Relaxed structures: Pb2ZrTiO6

Biaxial strain was applied to Pb2ZrTiO6 in the (001) plane. Positive strain is tensile. The atoms and the rest of the lattice relaxed, so that the only stress is the imposed one.

Pb2ZrTiO6 (I4mm), relaxed in PBE (SIESTA):
{"group": "I4mm", "cell": {"a": 5.739, "c": 8.436}, "sites": [["O", "2a", 0, 0, 0.0003], ["O", "2a", 0, 0, 0.5161], ["O", "8c", 0.2426, 0.2426, 0.7497], ["Pb", "4b", 0, 0.5, 0.0544], ["Ti", "2a", 0, 0, 0.7827], ["Zr", "2a", 0, 0, 0.2834]]}

Pb2ZrTiO6 (I4mm), -0.8% biaxial strain in the (001) plane, relaxed in r2SCAN (VASP) (doubtful):
{"group": "I4mm", "cell": {"a": 5.647, "c": 8.487}, "sites": [["O", "2a", 0, 0, 0.5154], ["O", "2a", 0, 0, 0.9984], ["O", "8c", 0.2427, 0.2427, 0.7456], ["Pb", "4b", 0, 0.5, 0.0614], ["Ti", "2a", 0, 0, 0.7842], ["Zr", "2a", 0, 0, 0.287]]}

Pb2ZrTiO6 (I4mm), -0.8% biaxial strain in the (001) plane, relaxed in PBE (SIESTA):
{"group": "I4mm", "cell": {"a": 5.693, "c": 8.579}, "sites": [["O", "2a", 0, 0, 0.5142], ["O", "2a", 0, 0, 0.9984], ["O", "8c", 0.2426, 0.2426, 0.7481], ["Pb", "4b", 0, 0.5, 0.0566], ["Ti", "2a", 0, 0, 0.7854], ["Zr", "2a", 0, 0, 0.2865]]}

Pb2ZrTiO6 (I4mm), -1.6% biaxial strain in the (001) plane, relaxed in r2SCAN (VASP) (doubtful):
{"group": "I4mm", "cell": {"a": 5.602, "c": 8.649}, "sites": [["O", "2a", 0, 0, 0.5137], ["O", "2a", 0, 0, 0.996], ["O", "8c", 0.2427, 0.2427, 0.7441], ["Pb", "4b", 0, 0.5, 0.0633], ["Ti", "2a", 0, 0, 0.7869], ["Zr", "2a", 0, 0, 0.2905]]}

Pb2ZrTiO6 (I4mm), -1.6% biaxial strain in the (001) plane, relaxed in PBE (SIESTA):
{"group": "I4mm", "cell": {"a": 5.647, "c": 8.826}, "sites": [["O", "2a", 0, 0, 0.5106], ["O", "2a", 0, 0, 0.9942], ["O", "8c", 0.2426, 0.2426, 0.7458], ["Pb", "4b", 0, 0.5, 0.0611], ["Ti", "2a", 0, 0, 0.7891], ["Zr", "2a", 0, 0, 0.291]]}

Pb2ZrTiO6 (I4mm), -2.4% biaxial strain in the (001) plane, relaxed in r2SCAN (VASP) (doubtful):
{"group": "I4mm", "cell": {"a": 5.556, "c": 8.879}, "sites": [["O", "2a", 0, 0, 0.5112], ["O", "2a", 0, 0, 0.9918], ["O", "8c", 0.243, 0.243, 0.7424], ["Pb", "4b", 0, 0.5, 0.0666], ["Ti", "2a", 0, 0, 0.7896], ["Zr", "2a", 0, 0, 0.295]]}

Pb2ZrTiO6 (I4mm), -2.4% biaxial strain in the (001) plane, relaxed in PBE (SIESTA):
{"group": "I4mm", "cell": {"a": 5.601, "c": 9.145}, "sites": [["O", "2a", 0, 0, 0.5073], ["O", "2a", 0, 0, 0.9876], ["O", "8c", 0.2431, 0.2431, 0.7435], ["Pb", "4b", 0, 0.5, 0.0665], ["Ti", "2a", 0, 0, 0.7916], ["Zr", "2a", 0, 0, 0.2966]]}

Pb2ZrTiO6 (I4mm), -2.4% biaxial strain in the (001) plane, other dimensions held, relaxed in r2SCAN (VASP) (doubtful):
{"group": "I4mm", "cell": {"a": 5.556, "c": 8.37}, "sites": [["O", "2a", 0, 0, 0.0031], ["O", "2a", 0, 0, 0.5191], ["O", "8c", 0.2424, 0.2424, 0.7466], ["Pb", "4b", 0, 0.5, 0.0553], ["Ti", "2a", 0, 0, 0.7844], ["Zr", "2a", 0, 0, 0.2867]]}

Pb2ZrTiO6 (I4mm), -2.4% biaxial strain in the (001) plane, other dimensions held, relaxed in PBE (SIESTA):
{"group": "I4mm", "cell": {"a": 5.601, "c": 8.437}, "sites": [["O", "2a", 0, 0, 0.0041], ["O", "2a", 0, 0, 0.5182], ["O", "8c", 0.2421, 0.2421, 0.75], ["Pb", "4b", 0, 0.5, 0.0489], ["Ti", "2a", 0, 0, 0.7851], ["Zr", "2a", 0, 0, 0.2851]]}
